Relaxed structures: Ta3Fe

In Ta3Fe, one Ta atom in 24 was replaced by Ti or W. All runs used one cell of 32 atoms, in which the atoms and the lattice relaxed.

Ta3Fe (Pm-3n), relaxed in GAM (VASP):
{"group": "Pm-3n", "cell": {"a": 5.072}, "sites": [["Fe", "2a", 0, 0, 0], ["Ta", "6c", 0, 0.5, 0.25]]}

Ta3Fe (Pm-3n), relaxed in r2SCAN+SOC (our DFT code):
{"group": "Pm-3n", "cell": {"a": 5.046}, "sites": [["Fe", "2a", 0, 0, 0], ["Ta", "6c", 0, 0.5, 0.25]]}

Ti substituting for Ta in Ta3Fe (Pm-3n), 1 in 24, relaxed in r2SCAN (our DFT code):
{"group": "I-4m2", "cell": {"a": 10.095, "c": 10.056}, "sites": [["Fe", "8i", 0, 0.2499, 0.6253], ["Fe", "8i", 0, 0.2502, 0.1257], ["Ta", "2b", 0, 0, 0.5], ["Ta", "2c", 0, 0.5, 0.25], ["Ta", "2d", 0, 0.5, 0.75], ["Ta", "4e", 0, 0, 0.2468], ["Ta", "4f", 0, 0.5, 0.5], ["Ta", "16j", 0.1249, 0.2493, 0.8753], ["Ta", "16j", 0.125, 0.2495, 0.3751], ["Ti", "2a", 0, 0, 0]]}

Ti substituting for Ta in Ta3Fe (Pm-3n), 1 in 24, relaxed in PBEsol (our DFT code):
{"group": "I-4m2", "cell": {"a": 10.043, "c": 10.004}, "sites": [["Fe", "8i", 0, 0.25, 0.6254], ["Fe", "8i", 0, 0.2504, 0.1256], ["Ta", "2b", 0, 0, 0.5], ["Ta", "2c", 0, 0.5, 0.25], ["Ta", "2d", 0, 0.5, 0.75], ["Ta", "4e", 0, 0, 0.2463], ["Ta", "4f", 0, 0.5, 0.5], ["Ta", "16j", 0.125, 0.2493, 0.8754], ["Ta", "16j", 0.125, 0.2494, 0.375], ["Ti", "2a", 0, 0, 0]]}

Ti substituting for Ta in Ta3Fe (Pm-3n), 1 in 24, relaxed in GAM (VASP):
{"group": "I-4m2", "cell": {"a": 10.144, "c": 10.106}, "sites": [["Fe", "8i", 0, 0.2499, 0.6254], ["Fe", "8i", 0, 0.2505, 0.1256], ["Ta", "2b", 0, 0, 0.5], ["Ta", "2c", 0, 0.5, 0.25], ["Ta", "2d", 0, 0.5, 0.75], ["Ta", "4e", 0, 0, 0.2466], ["Ta", "4f", 0, 0.5, 0.5001], ["Ta", "16j", 0.125, 0.2495, 0.375], ["Ta", "16j", 0.1251, 0.2497, 0.8754], ["Ti", "2a", 0, 0, 0]]}

Ti substituting for Ta in Ta3Fe (Pm-3n), 1 in 24, relaxed in r2SCAN+SOC (our DFT code):
{"group": "I-4m2", "cell": {"a": 10.091, "c": 10.053}, "sites": [["Fe", "8i", 0, 0.25, 0.6254], ["Fe", "8i", 0, 0.2503, 0.1257], ["Ta", "2b", 0, 0, 0.5], ["Ta", "2c", 0, 0.5, 0.25], ["Ta", "2d", 0, 0.5, 0.75], ["Ta", "4e", 0, 0, 0.2467], ["Ta", "4f", 0, 0.5, 0.5], ["Ta", "16j", 0.125, 0.2494, 0.8753], ["Ta", "16j", 0.125, 0.2495, 0.3751], ["Ti", "2a", 0, 0, 0]]}

Ti substituting for Ta in Ta3Fe (Pm-3n), 1 in 24, relaxed in HSE06 (our DFT code):
{"group": "I-4m2", "cell": {"a": 10.07, "c": 10.029}, "sites": [["Fe", "8i", 0, 0.25, 0.6254], ["Fe", "8i", 0, 0.2502, 0.1259], ["Ta", "2b", 0, 0, 0.5], ["Ta", "2c", 0, 0.5, 0.25], ["Ta", "2d", 0, 0.5, 0.75], ["Ta", "4e", 0, 0, 0.2462], ["Ta", "4f", 0, 0.5, 0.0001], ["Ta", "16j", 0.1249, 0.2493, 0.8754], ["Ta", "16j", 0.125, 0.2493, 0.3751], ["Ti", "2a", 0, 0, 0]]}

W substituting for Ta in Ta3Fe (Pm-3n), 1 in 24, relaxed in r2SCAN (our DFT code):
{"group": "I-4m2", "cell": {"a": 10.08, "c": 10.087}, "sites": [["Fe", "8i", 0, 0.2482, 0.1245], ["Fe", "8i", 0, 0.2495, 0.625], ["Ta", "2b", 0, 0, 0.5], ["Ta", "2c", 0, 0.5, 0.25], ["Ta", "2d", 0, 0.5, 0.75], ["Ta", "4e", 0, 0, 0.2471], ["Ta", "4f", 0, 0.5, 0.5001], ["Ta", "16j", 0.1248, 0.2492, 0.8753], ["Ta", "16j", 0.125, 0.2496, 0.3748], ["W", "2a", 0, 0, 0]]}

W substituting for Ta in Ta3Fe (Pm-3n), 1 in 24, relaxed in PBEsol (our DFT code):
{"group": "I-4m2", "cell": {"a": 10.033, "c": 10.032}, "sites": [["Fe", "8i", 0, 0.2481, 0.1245], ["Fe", "8i", 0, 0.2496, 0.6251], ["Ta", "2b", 0, 0, 0.5], ["Ta", "2c", 0, 0.5, 0.25], ["Ta", "2d", 0, 0.5, 0.75], ["Ta", "4e", 0, 0, 0.2474], ["Ta", "4f", 0, 0.5, 0.5001], ["Ta", "16j", 0.1248, 0.2491, 0.8752], ["Ta", "16j", 0.125, 0.2497, 0.3749], ["W", "2a", 0, 0, 0]]}

W substituting for Ta in Ta3Fe (Pm-3n), 1 in 24, relaxed in GAM (VASP):
{"group": "I-4m2", "cell": {"a": 10.127, "c": 10.128}, "sites": [["Fe", "8i", 0, 0.2481, 0.1245], ["Fe", "8i", 0, 0.2496, 0.6251], ["Ta", "2b", 0, 0, 0.5], ["Ta", "2c", 0, 0.5, 0.25], ["Ta", "2d", 0, 0.5, 0.75], ["Ta", "4e", 0, 0, 0.2474], ["Ta", "4f", 0, 0.5, 0.5001], ["Ta", "16j", 0.1248, 0.249, 0.8753], ["Ta", "16j", 0.1251, 0.2498, 0.3749], ["W", "2a", 0, 0, 0]]}

W substituting for Ta in Ta3Fe (Pm-3n), 1 in 24, relaxed in r2SCAN+SOC (our DFT code):
{"group": "I-4m2", "cell": {"a": 10.078, "c": 10.079}, "sites": [["Fe", "8i", 0, 0.2482, 0.1245], ["Fe", "8i", 0, 0.2495, 0.6251], ["Ta", "2b", 0, 0, 0.5], ["Ta", "2c", 0, 0.5, 0.25], ["Ta", "2d", 0, 0.5, 0.75], ["Ta", "4e", 0, 0, 0.2473], ["Ta", "4f", 0, 0.5, 0.5001], ["Ta", "16j", 0.1248, 0.2491, 0.8753], ["Ta", "16j", 0.125, 0.2497, 0.3748], ["W", "2a", 0, 0, 0]]}

W substituting for Ta in Ta3Fe (Pm-3n), 1 in 24, relaxed in HSE06 (our DFT code):
{"group": "I-4m2", "cell": {"a": 10.059, "c": 10.055}, "sites": [["Fe", "8i", 0, 0.2479, 0.1245], ["Fe", "8i", 0, 0.2495, 0.625], ["Ta", "2b", 0, 0, 0.5], ["Ta", "2c", 0, 0.5, 0.25], ["Ta", "2d", 0, 0.5, 0.75], ["Ta", "4e", 0, 0, 0.2468], ["Ta", "4f", 0, 0.5, 0], ["Ta", "16j", 0.1248, 0.2492, 0.8753], ["Ta", "16j", 0.125, 0.2494, 0.3747], ["W", "2a", 0, 0, 0]]}
